Relaxed structures from a DFT study of Zr on In's site in InSb (F-43m)

They can include metastable forms and reference structures, such as a clean host or a free molecule. Learned potentials proposed many of the starting structures, and made any amorphous part.

A periodic cell (In26Sb27Zr, charge -2, net moment 3 μB), relaxed in HSE06:
54
Lattice="9.7811 0 -9.7811 0 9.7811 -9.7811 9.7811 9.7811 0" pbc="T T T"
In 13.064 13.056 -19.532
Sb 17.988 17.96 -18.019
Sb 11.479 11.459 -17.857
Sb 14.677 14.688 -17.919
In 16.343 19.508 -16.357
In 16.295 13.048 -16.296
In 9.811 13.062 -16.274
In 13.064 16.314 -16.282
In 19.512 16.301 -16.345
Sb 11.4 8.129 -14.695
Sb 8.144 11.403 -14.695
Sb 14.677 11.418 -14.665
Sb 11.429 14.69 -14.663
Sb 17.926 14.684 -14.669
Sb 14.673 17.988 -14.671
In 9.783 9.777 -13.059
In 16.275 16.307 -13.065
In 13.036 6.529 -13.037
In 16.296 9.794 -13.045
In 6.516 13.013 -13.044
In 13.047 13.046 -13.045
In 19.518 13.033 -13.046
In 9.806 16.293 -13.02
In 12.986 19.506 -13.002
Sb 11.412 4.873 -11.419
Sb 8.146 8.144 -11.417
Sb 14.685 8.141 -11.406
Sb 4.865 11.4 -11.418
Sb 11.413 11.404 -11.415
Sb 17.927 11.393 -11.419
Sb 8.139 14.658 -11.423
Sb 14.673 14.684 -11.412
Sb 11.322 17.962 -11.354
In 9.783 6.507 -9.779
In 6.505 9.777 -9.779
In 13.057 9.782 -9.778
In 9.78 13.046 -9.781
In 16.299 13.032 -9.825
In 6.542 16.293 -9.757
In 12.996 16.304 -9.829
Zr 9.821 0.102 -9.738
Sb 4.87 8.128 -8.162
Sb 8.143 4.873 -8.149
Sb 11.414 8.149 -8.146
Sb 8.146 11.405 -8.147
Sb 14.692 11.414 -8.147
Sb 11.418 14.667 -8.144
In 6.528 6.53 -6.523
In 3.286 9.779 -6.496
In 9.783 9.783 -6.503
In 13.042 13.026 -6.522
Sb 4.891 4.889 -4.89
Sb 8.157 8.142 -4.873
Sb 11.416 11.415 -4.871

A periodic cell (In26Sb27Zr, charge +1), relaxed in DD-RSH-CAM:
54
Lattice="9.7811 0 -9.7811 0 9.7811 -9.7811 9.7811 9.7811 0" pbc="T T T"
Sb 11.335 11.37 -18.018
Sb 14.658 14.658 -17.93
Sb 17.89 17.914 -17.885
In 13.037 9.808 -16.305
Sb 11.419 8.169 -14.67
Sb 8.16 11.417 -14.655
Sb 14.671 11.44 -14.673
Sb 11.418 14.656 -14.691
Sb 17.928 14.662 -14.655
Sb 14.671 17.933 -14.671
In 6.525 6.53 -13.032
In 9.783 9.776 -13.033
In 16.304 9.806 -13.04
In 13.032 13.044 -13.027
Sb 11.415 4.909 -11.413
Sb 8.153 8.152 -11.407
Sb 14.674 8.167 -11.416
Sb 4.91 11.419 -11.403
Sb 11.41 11.409 -11.41
Sb 8.164 14.674 -11.403
Sb 14.683 14.662 -11.411
Sb 11.463 17.913 -11.446
Sb 17.99 11.398 -11.343
In 9.78 6.524 -9.78
In 6.528 9.777 -9.777
In 13.032 9.775 -9.784
In 9.782 13.03 -9.78
Zr 9.764 19.425 -9.797
In 6.515 3.271 -9.745
In 3.294 6.503 -9.747
Sb 11.408 8.15 -8.154
Sb 8.153 11.409 -8.151
Sb 14.648 11.415 -8.157
Sb 11.4 14.671 -8.156
Sb 8.149 4.907 -8.145
Sb 4.894 8.168 -8.139
In 6.493 0.056 -6.492
In 3.256 3.278 -6.519
In 9.76 3.261 -6.527
In 0.023 6.504 -6.483
In 6.517 6.532 -6.507
In 13.04 6.529 -6.527
In 9.779 9.774 -6.528
In 6.535 13.046 -6.531
Sb 4.89 4.893 -4.889
Sb 8.149 8.165 -4.885
Sb 11.401 11.414 -4.906
In 3.289 0.056 -3.284
In 0.028 3.27 -3.258
In 6.527 3.28 -3.257
In 3.271 6.533 -3.266
In 9.773 6.501 -3.292
In 3.258 3.265 -0.026
In 6.492 6.502 -0.021

A periodic cell (In26Sb27Zr, net moment 1 μB), relaxed in DD-RSH-CAM:
54
Lattice="9.7811 0 -9.7811 0 9.7811 -9.7811 9.7811 9.7811 0" pbc="T T T"
In 13.018 13.021 -19.555
Sb 11.354 11.38 -17.975
Sb 14.642 14.651 -17.936
Sb 17.885 17.896 -17.91
In 13.037 9.822 -16.31
Sb 11.42 8.167 -14.679
Sb 8.152 11.414 -14.67
Sb 14.668 11.437 -14.673
Sb 11.406 14.665 -14.677
Sb 17.937 14.666 -14.666
Sb 14.673 17.941 -14.673
In 6.524 6.526 -13.04
In 13.045 6.535 -13.043
In 9.784 9.782 -13.042
In 16.301 9.822 -13.035
In 13.038 13.053 -13.028
Sb 11.42 4.899 -11.41
Sb 8.154 8.153 -11.41
Sb 14.674 8.165 -11.416
Sb 4.897 11.423 -11.409
Sb 11.41 11.413 -11.409
Sb 17.977 11.4 -11.382
Sb 8.151 14.682 -11.404
Sb 14.695 14.659 -11.403
Sb 11.465 17.907 -11.428
In 6.539 3.249 -9.784
In 3.296 6.51 -9.777
In 9.781 6.517 -9.779
In 16.265 6.502 -9.776
In 6.52 9.782 -9.782
In 13.043 9.782 -9.777
In 9.783 13.045 -9.779
Zr 9.765 19.447 -9.792
Sb 11.408 8.152 -8.15
Sb 8.152 11.412 -8.152
Sb 14.667 11.421 -8.152
Sb 11.413 14.68 -8.155
Sb 8.144 4.897 -8.147
Sb 4.892 8.165 -8.14
In 6.511 0.016 -6.516
In 3.258 3.271 -6.518
In 9.775 3.261 -6.526
In 0.011 6.517 -6.505
In 6.523 6.535 -6.512
In 13.04 6.525 -6.519
In 9.78 9.781 -6.516
In 6.527 13.051 -6.53
Sb 4.891 4.897 -4.889
Sb 8.145 8.167 -4.877
Sb 11.411 11.414 -4.892
In 3.277 0.018 -3.266
In 0.014 3.268 -3.257
In 6.529 3.273 -3.259
In 9.781 6.519 -3.269

A periodic cell (In26Sb27Zr, charge -1, net moment 2 μB), relaxed in DD-RSH-CAM:
54
Lattice="9.7811 0 -9.7811 0 9.7811 -9.7811 9.7811 9.7811 0" pbc="T T T"
In 13.026 13.034 -19.542
Sb 17.942 17.907 -17.951
Sb 11.396 11.406 -17.945
Sb 14.659 14.665 -17.937
In 13.04 9.822 -16.304
In 9.803 13.038 -16.313
In 16.306 13.053 -16.303
In 13.052 16.31 -16.292
In 19.546 16.296 -16.308
In 16.327 19.529 -16.33
Sb 11.415 8.153 -14.689
Sb 8.147 11.413 -14.691
Sb 14.677 11.425 -14.667
Sb 11.411 14.667 -14.681
Sb 17.937 14.675 -14.665
Sb 14.67 17.968 -14.671
In 9.78 9.782 -13.059
In 9.762 3.268 -13.028
In 13.045 6.54 -13.039
In 16.316 9.824 -13.027
In 6.514 13.025 -13.046
In 13.043 13.051 -13.035
In 9.801 16.285 -13.039
In 16.292 16.313 -13.05
In 13.01 19.53 -13.016
Sb 11.42 4.899 -11.414
Sb 8.151 8.156 -11.412
Sb 14.69 8.156 -11.412
Sb 4.87 11.411 -11.415
Sb 11.412 11.404 -11.413
Sb 17.953 11.421 -11.39
Sb 8.143 14.659 -11.419
Sb 14.679 14.675 -11.403
Sb 11.39 17.91 -11.398
In 6.536 3.267 -9.797
In 9.785 6.522 -9.778
In 6.502 9.78 -9.783
In 13.061 9.786 -9.777
In 9.78 13.039 -9.781
In 6.521 16.286 -9.764
In 13.033 16.297 -9.797
Zr 9.777 19.529 -9.781
Sb 8.147 11.404 -8.15
Sb 8.149 4.9 -8.141
Sb 4.873 8.152 -8.147
Sb 11.414 8.161 -8.147
Sb 14.691 11.419 -8.148
Sb 11.415 14.664 -8.147
In 3.265 3.252 -6.516
In 6.523 6.54 -6.516
In 9.783 9.786 -6.501
Sb 4.891 4.897 -4.89
Sb 8.151 8.154 -4.869
Sb 11.412 11.42 -4.872

A periodic cell (In26Sb27Zr, charge -3, net moment 2 μB), relaxed in DD-RSH-CAM:
54
Lattice="9.7811 0 -9.7811 0 9.7811 -9.7811 9.7811 9.7811 0" pbc="T T T"
In 13.128 13.117 -19.519
Sb 18.293 17.834 -18.303
Sb 14.688 14.787 -17.874
Sb 11.542 11.575 -17.789
In 16.554 19.231 -16.582
In 16.291 13.064 -16.308
In 9.83 13.137 -16.205
In 13.177 16.486 -16.166
Sb 8.114 11.352 -14.824
Sb 11.387 8.116 -14.705
Sb 14.669 11.421 -14.672
Sb 17.885 14.75 -14.679
Sb 11.479 14.796 -14.639
Sb 14.71 18.315 -14.637
In 9.75 9.808 -13.103
In 6.434 12.846 -13.113
In 19.504 13.089 -13.079
In 16.2 16.439 -13.145
In 13.038 6.526 -13.038
In 16.308 9.811 -13.037
In 13.043 13.065 -13.043
In 9.741 16.25 -12.976
In 12.728 19.218 -12.826
Sb 4.715 11.328 -11.462
Sb 8.054 14.522 -11.496
Sb 11.408 4.895 -11.402
Sb 14.7 8.143 -11.405
Sb 8.135 8.172 -11.428
Sb 11.415 11.388 -11.432
Sb 17.922 11.448 -11.432
Sb 14.674 14.751 -11.449
Sb 11.025 17.835 -11.059
In 9.795 6.567 -9.768
In 6.449 9.803 -9.819
In 13.096 9.822 -9.759
In 9.761 13.026 -9.798
In 16.276 13.082 -9.84
In 12.954 16.243 -9.789
In 6.584 16.258 -9.804
Zr 9.863 0.301 -9.697
Sb 8.16 4.898 -8.153
Sb 4.849 8.116 -8.177
Sb 8.119 11.386 -8.155
Sb 11.443 8.189 -8.119
Sb 14.818 11.365 -8.124
Sb 11.467 14.525 -8.101
In 9.785 16.236 -6.602
In 6.519 6.527 -6.526
In 3.273 9.764 -6.504
In 9.795 9.823 -6.476
In 13.099 12.88 -6.476
Sb 4.885 4.863 -4.896
Sb 8.154 8.142 -4.866
Sb 11.43 11.377 -4.766

A periodic cell (In26Sb27Zr, charge -2, net moment 3 μB), relaxed in DD-RSH-CAM:
54
Lattice="9.7811 0 -9.7811 0 9.7811 -9.7811 9.7811 9.7811 0" pbc="T T T"
In 13.056 13.048 -19.53
Sb 18 17.975 -18.027
Sb 11.471 11.45 -17.866
Sb 14.676 14.685 -17.926
In 19.509 16.307 -16.351
In 16.346 19.506 -16.359
In 16.294 13.046 -16.295
In 9.812 13.053 -16.282
In 13.061 16.31 -16.285
Sb 11.398 8.129 -14.696
Sb 8.143 11.403 -14.696
Sb 14.674 11.412 -14.668
Sb 11.423 14.687 -14.665
Sb 17.935 14.682 -14.67
Sb 14.673 17.989 -14.671
In 9.783 9.777 -13.06
In 16.279 16.304 -13.062
In 13.034 6.527 -13.036
In 16.302 9.796 -13.04
In 6.517 13.015 -13.042
In 13.048 13.045 -13.046
In 19.516 13.026 -13.039
In 9.811 16.301 -13.013
In 12.983 19.505 -12.998
Sb 11.412 4.871 -11.419
Sb 8.148 8.146 -11.415
Sb 14.688 8.14 -11.407
Sb 4.864 11.401 -11.418
Sb 11.412 11.404 -11.414
Sb 17.936 11.381 -11.41
Sb 8.14 14.664 -11.422
Sb 14.673 14.683 -11.404
Sb 11.315 17.976 -11.344
In 9.782 6.504 -9.78
In 6.503 9.777 -9.78
In 13.06 9.781 -9.779
In 9.78 13.048 -9.781
In 16.306 13.024 -9.827
In 6.549 16.302 -9.752
In 12.99 16.31 -9.832
Zr 9.825 0.109 -9.736
Sb 4.867 8.129 -8.163
Sb 8.143 4.871 -8.149
Sb 11.412 8.151 -8.148
Sb 8.147 11.405 -8.148
Sb 14.693 11.414 -8.146
Sb 11.418 14.672 -8.144
In 6.527 6.528 -6.526
In 3.276 9.778 -6.505
In 9.782 9.783 -6.5
In 13.04 13.027 -6.524
Sb 4.891 4.889 -4.89
Sb 8.155 8.141 -4.87
Sb 11.417 11.416 -4.869
